Relaxed structures: SO3

In SO3, one S atom in 8 was replaced by Li, Fe or Ga. All runs used one cell of 32 atoms, in which the atoms and the lattice relaxed.

Fe substituting for S in SO3 (P21/c), 1 in 8, spin-polarized, relaxed in r2SCAN+rVV10:
32
Lattice="6.0941 4.0709 0.032 6.1036 -4.086 0.0456 -3.0488 0.0191 -8.2849" pbc="T T T"
O 1.118 1.249 -7.78
O 7.239 1.243 -7.734
O 2.562 -1.107 -6.881
O 2.555 2.961 -6.904
O 4.231 -3.505 -6.56
S 1.341 -2.137 -6.554
S 1.314 1.945 -6.572
O 4.212 0.602 -6.525
O 0.352 -1.462 -5.812
O 6.44 -1.442 -5.794
S 3.223 -0.084 -5.793
S 9.341 -0.112 -5.779
O 1.985 0.934 -5.48
O 8.12 0.92 -5.443
O 3.411 -0.771 -4.578
O 3.437 3.29 -4.611
O 5.616 -3.184 -3.605
O 5.695 0.759 -3.58
O 1.001 -0.779 -2.861
O 7.139 -0.944 -2.716
S -0.204 0.143 -2.49
S 5.881 0.066 -2.363
O 9.007 1.409 -2.364
O 2.704 1.455 -2.415
O 4.876 -0.675 -1.696
Fe 7.817 2.145 -1.678
O 4.921 3.509 -1.708
S 7.815 -1.945 -1.639
O 6.582 -2.949 -1.319
O 6.522 0.992 -1.28
O 8.026 -1.261 -0.424
O 2.104 -1.198 -0.38

Fe substituting for S in SO3 (P21/c), 1 in 8, spin-polarized, relaxed in rVV10:
32
Lattice="6.1371 4.1532 0.0556 6.1474 -4.1695 0.071 -3.1031 0.0213 -8.389" pbc="T T T"
O 1.083 1.282 -7.872
O 7.24 1.26 -7.782
O 2.552 -1.138 -6.965
O 2.555 3.019 -6.994
O 4.261 -3.59 -6.63
S 1.307 -2.194 -6.609
O 4.231 0.596 -6.604
S 1.282 1.983 -6.644
S 3.231 -0.091 -5.851
O 0.309 -1.516 -5.846
O 6.439 -1.483 -5.825
S 9.405 -0.123 -5.81
O 1.966 0.95 -5.521
O 8.155 0.93 -5.445
O 3.465 3.35 -4.653
O 3.425 -0.78 -4.616
O 5.646 -3.266 -3.632
O 5.701 0.778 -3.599
O 1.001 -0.802 -2.885
O 7.184 -0.954 -2.74
S -0.226 0.146 -2.515
O 2.733 1.503 -2.452
S 5.898 0.08 -2.364
O 9.095 1.464 -2.366
O 4.886 -0.665 -1.674
Fe 7.879 2.195 -1.657
O 4.924 3.597 -1.694
S 7.876 -1.976 -1.634
O 6.617 -3.002 -1.292
O 6.561 1.026 -1.264
O 8.092 -1.284 -0.401
O 2.129 -1.217 -0.362
